Relaxed structures: Zn4SSe3

In Zn4SSe3, one Zn atom in 16 (next to 4 Se) was replaced by B, Al or Cd. All runs used one cell of 32 atoms, in which the atoms and the lattice relaxed.

Zn4SSe3 (Amm2), relaxed in r2SCAN+D3(BJ):
{"group": "Amm2", "cell": {"a": 3.937, "b": 7.878, "c": 11.132}, "sites": [["S", "2a", 0, 0, 0.8755], ["Se", "2a", 0, 0, 0.3742], ["Se", "4e", 0.5, 0.2489, 0.125], ["Zn", "2b", 0.5, 0, 0.5004], ["Zn", "2b", 0.5, 0, 0.9932], ["Zn", "4d", 0, 0.2423, 0.7533]]}

B substituting for Zn (next to 4 Se) in Zn4SSe3 (Amm2), 1 in 16, relaxed in r2SCAN:
{"group": "Imm2", "cell": {"a": 7.965, "b": 15.663, "c": 11.03}, "sites": [["B", "2b", 0, 0.5, 0.5019], ["S", "4d", 0, 0.1248, 0.8786], ["S", "4d", 0, 0.3757, 0.8723], ["Se", "4c", 0.2239, 0.5, 0.6073], ["Se", "4c", 0.2496, 0.5, 0.1231], ["Se", "4d", 0, 0.1253, 0.3655], ["Se", "4d", 0, 0.3892, 0.3909], ["Se", "8e", 0.2468, 0.2539, 0.127], ["Zn", "2a", 0, 0, 0.0022], ["Zn", "2a", 0, 0, 0.4967], ["Zn", "2b", 0, 0.5, 0.9923], ["Zn", "4d", 0, 0.2489, 0.5035], ["Zn", "4d", 0, 0.2514, 0.9932], ["Zn", "8e", 0.2378, 0.3761, 0.747], ["Zn", "8e", 0.2424, 0.121, 0.7604]]}

B substituting for Zn (next to 4 Se) in Zn4SSe3 (Amm2), 1 in 16, relaxed in PBEsol:
{"group": "Imm2", "cell": {"a": 7.912, "b": 15.585, "c": 10.968}, "sites": [["B", "2b", 0, 0.5, 0.5015], ["S", "4d", 0, 0.1249, 0.8791], ["S", "4d", 0, 0.3756, 0.8728], ["Se", "4c", 0.2226, 0.5, 0.6074], ["Se", "4c", 0.2497, 0.5, 0.1232], ["Se", "4d", 0, 0.1251, 0.3645], ["Se", "4d", 0, 0.3891, 0.3914], ["Se", "8e", 0.2468, 0.2541, 0.1272], ["Zn", "2a", 0, 0, 0.0013], ["Zn", "2a", 0, 0, 0.4962], ["Zn", "2b", 0, 0.5, 0.9924], ["Zn", "4d", 0, 0.2484, 0.5031], ["Zn", "4d", 0, 0.2515, 0.9934], ["Zn", "8e", 0.2368, 0.3761, 0.7468], ["Zn", "8e", 0.2426, 0.1209, 0.7608]]}

B substituting for Zn (next to 4 Se) in Zn4SSe3 (Amm2), 1 in 16, relaxed in r2SCAN+D3(BJ):
{"group": "Imm2", "cell": {"a": 7.925, "b": 15.597, "c": 10.952}, "sites": [["B", "2b", 0, 0.5, 0.5017], ["S", "4d", 0, 0.1247, 0.8789], ["S", "4d", 0, 0.3757, 0.8725], ["Se", "4c", 0.2242, 0.5, 0.6073], ["Se", "4c", 0.2496, 0.5, 0.1233], ["Se", "4d", 0, 0.1251, 0.3653], ["Se", "4d", 0, 0.3888, 0.3907], ["Se", "8e", 0.247, 0.2539, 0.127], ["Zn", "2a", 0, 0, 0.003], ["Zn", "2a", 0, 0, 0.4968], ["Zn", "2b", 0, 0.5, 0.9925], ["Zn", "4d", 0, 0.2488, 0.5027], ["Zn", "4d", 0, 0.2514, 0.9933], ["Zn", "8e", 0.2378, 0.3764, 0.7469], ["Zn", "8e", 0.2427, 0.1212, 0.7606]]}

Al substituting for Zn (next to 4 Se) in Zn4SSe3 (Amm2), 1 in 16, relaxed in r2SCAN:
{"group": "Imm2", "cell": {"a": 7.953, "b": 15.941, "c": 11.244}, "sites": [["Al", "2b", 0, 0.5, 0.5008], ["S", "4d", 0, 0.1259, 0.8759], ["S", "4d", 0, 0.3753, 0.876], ["Se", "4c", 0.2486, 0.5, 0.6236], ["Se", "4c", 0.2487, 0.5, 0.1247], ["Se", "4d", 0, 0.1247, 0.3726], ["Se", "4d", 0, 0.3764, 0.3772], ["Se", "8e", 0.2476, 0.2509, 0.1258], ["Zn", "2a", 0, 0, 0.4999], ["Zn", "2a", 0, 0, 0.986], ["Zn", "2b", 0, 0.5, 0.9921], ["Zn", "4d", 0, 0.2474, 0.5033], ["Zn", "4d", 0, 0.2509, 0.9921], ["Zn", "8e", 0.238, 0.124, 0.7522], ["Zn", "8e", 0.2395, 0.3727, 0.7546]]}

Al substituting for Zn (next to 4 Se) in Zn4SSe3 (Amm2), 1 in 16, relaxed in PBEsol:
{"group": "Imm2", "cell": {"a": 7.906, "b": 15.837, "c": 11.182}, "sites": [["Al", "2b", 0, 0.5, 0.5008], ["S", "4d", 0, 0.1259, 0.8759], ["S", "4d", 0, 0.3753, 0.8762], ["Se", "4c", 0.2485, 0.5, 0.1245], ["Se", "4c", 0.2497, 0, 0.1243], ["Se", "4d", 0, 0.1247, 0.3728], ["Se", "4d", 0, 0.3757, 0.3763], ["Se", "8e", 0.2474, 0.2508, 0.1257], ["Zn", "2a", 0, 0, 0.5001], ["Zn", "2a", 0, 0, 0.9862], ["Zn", "2b", 0, 0.5, 0.992], ["Zn", "4d", 0, 0.2475, 0.5034], ["Zn", "4d", 0, 0.2508, 0.992], ["Zn", "8e", 0.238, 0.124, 0.7522], ["Zn", "8e", 0.2395, 0.3728, 0.7546]]}

Al substituting for Zn (next to 4 Se) in Zn4SSe3 (Amm2), 1 in 16, relaxed in r2SCAN+D3(BJ):
{"group": "Imm2", "cell": {"a": 7.914, "b": 15.85, "c": 11.182}, "sites": [["Al", "2b", 0, 0.5, 0.5009], ["S", "4d", 0, 0.1259, 0.876], ["S", "4d", 0, 0.3754, 0.8761], ["Se", "4c", 0.2486, 0.5, 0.1246], ["Se", "4c", 0.249, 0.5, 0.6237], ["Se", "4d", 0, 0.1247, 0.3725], ["Se", "4d", 0, 0.3763, 0.377], ["Se", "8e", 0.2475, 0.2509, 0.1257], ["Zn", "2a", 0, 0, 0.5001], ["Zn", "2a", 0, 0, 0.9862], ["Zn", "2b", 0, 0.5, 0.992], ["Zn", "4d", 0, 0.2474, 0.5033], ["Zn", "4d", 0, 0.2509, 0.992], ["Zn", "8e", 0.2381, 0.124, 0.7524], ["Zn", "8e", 0.2395, 0.3728, 0.7546]]}

Cd substituting for Zn (next to 4 Se) in Zn4SSe3 (Amm2), 1 in 16, relaxed in r2SCAN:
{"group": "Imm2", "cell": {"a": 7.96, "b": 15.909, "c": 11.249}, "sites": [["Cd", "2b", 0, 0.5, 0.4988], ["S", "4d", 0, 0.1247, 0.8744], ["S", "4d", 0, 0.3746, 0.8767], ["Se", "4c", 0.2365, 0, 0.1336], ["Se", "4c", 0.2491, 0.5, 0.125], ["Se", "4d", 0, 0.1252, 0.378], ["Se", "4d", 0, 0.3678, 0.364], ["Se", "8e", 0.25, 0.248, 0.1239], ["Zn", "2a", 0, 0, 0.5013], ["Zn", "2a", 0, 0, 0.9931], ["Zn", "2b", 0, 0.5, 0.9938], ["Zn", "4d", 0, 0.2492, 0.9935], ["Zn", "4d", 0, 0.2504, 0.5005], ["Zn", "8e", 0.2392, 0.1263, 0.7496], ["Zn", "8e", 0.2442, 0.3741, 0.7568]]}

Cd substituting for Zn (next to 4 Se) in Zn4SSe3 (Amm2), 1 in 16, relaxed in PBEsol:
{"group": "Imm2", "cell": {"a": 7.914, "b": 15.812, "c": 11.181}, "sites": [["Cd", "2b", 0, 0.5, 0.4991], ["S", "4d", 0, 0.1248, 0.8745], ["S", "4d", 0, 0.3746, 0.8767], ["Se", "4c", 0.2364, 0, 0.1334], ["Se", "4c", 0.249, 0.5, 0.1249], ["Se", "4d", 0, 0.1253, 0.3778], ["Se", "4d", 0, 0.368, 0.364], ["Se", "8e", 0.2497, 0.2481, 0.124], ["Zn", "2a", 0, 0, 0.5013], ["Zn", "2a", 0, 0, 0.9925], ["Zn", "2b", 0, 0.5, 0.9935], ["Zn", "4d", 0, 0.2493, 0.9933], ["Zn", "4d", 0, 0.2505, 0.5007], ["Zn", "8e", 0.2389, 0.1262, 0.7498], ["Zn", "8e", 0.2439, 0.374, 0.7569]]}

Cd substituting for Zn (next to 4 Se) in Zn4SSe3 (Amm2), 1 in 16, relaxed in r2SCAN+D3(BJ):
{"group": "Imm2", "cell": {"a": 7.919, "b": 15.826, "c": 11.191}, "sites": [["Cd", "2b", 0, 0.5, 0.4988], ["S", "4d", 0, 0.1247, 0.8745], ["S", "4d", 0, 0.3746, 0.8768], ["Se", "4c", 0.2363, 0, 0.1336], ["Se", "4c", 0.249, 0.5, 0.125], ["Se", "4d", 0, 0.1252, 0.378], ["Se", "4d", 0, 0.3678, 0.3637], ["Se", "8e", 0.2498, 0.248, 0.1239], ["Zn", "2a", 0, 0, 0.5013], ["Zn", "2a", 0, 0, 0.9929], ["Zn", "2b", 0, 0.5, 0.9936], ["Zn", "4d", 0, 0.2492, 0.9934], ["Zn", "4d", 0, 0.2505, 0.5006], ["Zn", "8e", 0.2389, 0.1263, 0.7496], ["Zn", "8e", 0.2441, 0.3741, 0.757]]}
